Relaxed structures: YAlO3

The amount of N in YAlO3 was varied, by putting it in place of one O atom (next to 2 Al and 2 Y) in cells of 20 and 10 atoms. In each cell the atoms and the lattice relaxed.

N substituting for O (next to 2 Al and 2 Y) in YAlO3 (R32), 8.33% N, spin-polarized, relaxed in r2SCAN (VASP):
{"group": "C2", "cell": {"a": 9.262, "b": 5.37, "c": 9.702, "beta": 107.72}, "sites": [["Al", "4c", 0.0493, 0.0018, 0.1519], ["Al", "4c", 0.057, 0.4982, 0.6546], ["N", "2b", 0, 0.7586, 0.5], ["O", "2a", 0, 0.2628, 0], ["O", "4c", 0.075, 0.6735, 0.249], ["O", "4c", 0.0815, 0.1771, 0.7536], ["O", "4c", 0.1301, 0.868, 0.9983], ["O", "4c", 0.1334, 0.3643, 0.5003], ["O", "4c", 0.2451, 0.1529, 0.2459], ["Y", "4c", 0.1925, 0.5008, 0.0809], ["Y", "4c", 0.1984, 0.0028, 0.59]]}

N substituting for O (next to 2 Al and 2 Y) in YAlO3 (R32), 8.33% N, spin-polarized, relaxed in PBEsol (Quantum ESPRESSO):
{"group": "C2", "cell": {"a": 9.246, "b": 5.353, "c": 9.719, "beta": 107.74}, "sites": [["Al", "4c", 0.0496, 0.0025, 0.1525], ["Al", "4c", 0.0564, 0.4986, 0.6547], ["N", "2b", 0, 0.7577, 0.5], ["O", "2a", 0, 0.2651, 0], ["O", "4c", 0.077, 0.6729, 0.2492], ["O", "4c", 0.0826, 0.1757, 0.7534], ["O", "4c", 0.1307, 0.8675, 0.998], ["O", "4c", 0.1337, 0.3628, 0.4995], ["O", "4c", 0.2452, 0.1561, 0.2459], ["Y", "4c", 0.1931, 0.5013, 0.0821], ["Y", "4c", 0.1974, 0.0011, 0.5894]]}
